Relaxed structures: KInS2

Biaxial strain was applied to KInS2 in the (100) plane. Positive strain is tensile. The atoms and the rest of the lattice relaxed, so that the only stress is the imposed one.

KInS2 (Pna21), -1% biaxial strain in the (100) plane, relaxed in r2SCAN (VASP):
{"group": "Pna2_1", "cell": {"a": 6.598, "b": 10.588, "c": 6.473}, "sites": [["In", "4a", 0.054, 0.6254, 0.0033], ["K", "4a", 0.0036, 0.8762, 0.4481], ["S", "4a", 0.0169, 0.5896, 0.3823], ["S", "4a", 0.0799, 0.1634, 0.4293]]}

KInS2 (Pna21), -1% biaxial strain in the (100) plane, relaxed in PBEsol (VASP):
{"group": "Pna2_1", "cell": {"a": 6.535, "b": 10.552, "c": 6.409}, "sites": [["In", "4a", 0.0536, 0.6254, 0.0029], ["K", "4a", 0.0028, 0.8763, 0.4467], ["S", "4a", 0.0157, 0.5907, 0.385], ["S", "4a", 0.0775, 0.1624, 0.4283]]}

KInS2 (Pna21), +1% biaxial strain in the (100) plane, relaxed in r2SCAN (VASP):
{"group": "Pna2_1", "cell": {"a": 6.484, "b": 10.802, "c": 6.604}, "sites": [["In", "4a", 0.0539, 0.6249, 0.003], ["K", "4a", 0.0013, 0.8748, 0.4519], ["S", "4a", 0.0109, 0.5865, 0.3743], ["S", "4a", 0.0725, 0.164, 0.4338]]}

KInS2 (Pna21), +1% biaxial strain in the (100) plane, relaxed in PBEsol (VASP):
{"group": "Pna2_1", "cell": {"a": 6.415, "b": 10.765, "c": 6.538}, "sites": [["In", "4a", 0.0537, 0.6249, 0.0027], ["K", "4a", 0.0007, 0.875, 0.4508], ["S", "4a", 0.0101, 0.5876, 0.3768], ["S", "4a", 0.0695, 0.1631, 0.4328]]}

KInS2 (Pna21), +2% biaxial strain in the (100) plane, relaxed in r2SCAN (VASP):
{"group": "Pna2_1", "cell": {"a": 6.433, "b": 10.908, "c": 6.669}, "sites": [["In", "4a", 0.0536, 0.6247, 0.003], ["K", "4a", 0.0001, 0.8744, 0.4536], ["S", "4a", 0.0086, 0.5848, 0.3706], ["S", "4a", 0.0696, 0.1645, 0.4358]]}

KInS2 (Pna21), +2% biaxial strain in the (100) plane, relaxed in PBEsol (VASP):
{"group": "Pna2_1", "cell": {"a": 6.363, "b": 10.872, "c": 6.603}, "sites": [["In", "4a", 0.0534, 0.6247, 0.0026], ["K", "4a", 0.0004, 0.1255, 0.9527], ["S", "4a", 0.0078, 0.5859, 0.373], ["S", "4a", 0.0665, 0.1637, 0.4347]]}

KInS2 (Pna21), +2% biaxial strain in the (100) plane, other dimensions held, relaxed in r2SCAN (VASP):
{"group": "Pna2_1", "cell": {"a": 6.537, "b": 10.908, "c": 6.669}, "sites": [["In", "4a", 0.0529, 0.6249, 0.0036], ["K", "4a", 0.0019, 0.125, 0.9527], ["S", "4a", 0.0085, 0.5848, 0.3713], ["S", "4a", 0.0764, 0.1657, 0.4354]]}

KInS2 (Pna21), +2% biaxial strain in the (100) plane, other dimensions held, relaxed in PBEsol (VASP):
{"group": "Pna2_1", "cell": {"a": 6.472, "b": 10.872, "c": 6.603}, "sites": [["In", "4a", 0.0527, 0.6249, 0.0033], ["K", "4a", 0.0025, 0.1249, 0.9516], ["S", "4a", 0.0077, 0.5858, 0.3737], ["S", "4a", 0.0739, 0.165, 0.4343]]}
